Computed properties of LiLuHf2O6 (P4/mmm)

This crystal was derived from NaLaHf2O6 (P4/mmm; itself made from SrTiO3 by substitution) by replacing Na by Li, then replacing La by Lu.

The geometry is from PBE (VASP, 520 eV cutoff) under symmetry constraints. Single-point runs followed with mBJ (VASP) and WC (GPAW). Values from the machine-learned potential MACE-MPA-0 follow a separate relaxation.

Computing times, on virtual CPUs of a shared server
Method | k-points | One run
PBE (VASP) | 6×6×3 | not given
WC (GPAW) | 6×6×3 | 4.1 min on 2 CPUs
mBJ (VASP) | 6×6×3 | not given
MACE-MPA-0 | n/a | under 1 s on 1 CPU
One run is the wall time to compute the 10-atom cell from scratch, at fixed geometry with those k-points, plus any analysis of its bands, orbitals and charges, which differs between methods.

A machine-learned potential finds that this structure, once disturbed, distorts and gains at least 327 meV per atom. PBE (VASP): With the Lu_3 pseudopotential, Lu's bonds to O and F come out up to about 1% shorter than in all-electron runs with the same functional, and volumes up to 4% smaller.

The crystal is tetragonal (P4/mmm). Its primitive cell in JSON:
{"lattice_angstrom": [[4.0175, 0.0, 0.0], [0.0, 4.0175, 0.0], [0.0, 0.0, 8.2033]], "species": ["O", "O", "O", "O", "O", "O", "Li", "Lu", "Hf", "Hf"], "fractional": [[0.0, 0.5, 0.2067], [0.5, 0.0, 0.2067], [0.5, 0.5, 0.0], [0.0, 0.5, 0.7933], [0.5, 0.0, 0.7933], [0.5, 0.5, 0.5], [0.0, 0.0, 0.5], [0.0, 0.0, 0.0], [0.5, 0.5, 0.249], [0.5, 0.5, 0.751]]}

Property | Method and value
Band gap (eV) | mBJ gives 4.87, WC gives 2.56
Formation energy (eV/atom) | PBE gives −3.067, MACE-MPA-0 gives −3.206
Volume per atom (Å³) | PBE gives 13.24, MACE-MPA-0 gives 13.29
Mean electronic permittivity | PBE gives 4.47
Highest TO phonon at Γ (cm⁻¹) | PBE gives 826, MACE-MPA-0 gives 836

At 0 K, PBE finds it unstable, with imaginary vibration at the zone centre (down to 239i cm⁻¹).